Relaxed structures: Bi3SbTe6

Biaxial strain was applied to Bi3SbTe6 in the (001) plane. Positive strain is tensile. Indices refer to the conventional cell of the ordered crystal (Pm). On the hexagonal axes of the simpler crystal in which Sb and Bi aren't told apart, (001) is of the type {0001}. The atoms and the rest of the lattice relaxed, so that the only stress is the imposed one.

Bi3SbTe6 (Pm), +4.5% biaxial strain in the (001) plane, relaxed in PBE+D3(BJ) (VASP):
{"group": "Pm", "cell": {"a": 7.891, "b": 4.551, "c": 9.924, "beta": 105.32}, "sites": [["Bi", "1a", 0.398, 0, 0.1966], ["Bi", "1b", 0.1015, 0.5, 0.7999], ["Bi", "1b", 0.9006, 0.5, 0.2046], ["Sb", "1a", 0.5972, 0, 0.7971], ["Te", "1a", 0.2193, 0, 0.6292], ["Te", "1a", 0.7908, 0, 0.376], ["Te", "1a", 0.9982, 0, 0.9984], ["Te", "1b", 0.2904, 0.5, 0.3706], ["Te", "1b", 0.5011, 0.5, 0.9957], ["Te", "1b", 0.703, 0.5, 0.632]]}

Bi3SbTe6 (Pm), +4.5% biaxial strain in the (001) plane, other dimensions held, relaxed in PBE+D3(BJ) (VASP):
{"group": "Pm", "cell": {"a": 7.891, "b": 4.551, "c": 10.422, "beta": 104.56}, "sites": [["Bi", "1a", 0.3954, 0, 0.1912], ["Bi", "1b", 0.1041, 0.5, 0.8058], ["Bi", "1b", 0.8999, 0.5, 0.1991], ["Sb", "1a", 0.5979, 0, 0.8024], ["Te", "1a", 0.224, 0, 0.6407], ["Te", "1a", 0.7865, 0, 0.3629], ["Te", "1a", 0.9991, 0, 0.9982], ["Te", "1b", 0.2867, 0.5, 0.3598], ["Te", "1b", 0.5003, 0.5, 0.9961], ["Te", "1b", 0.7062, 0.5, 0.6437]]}
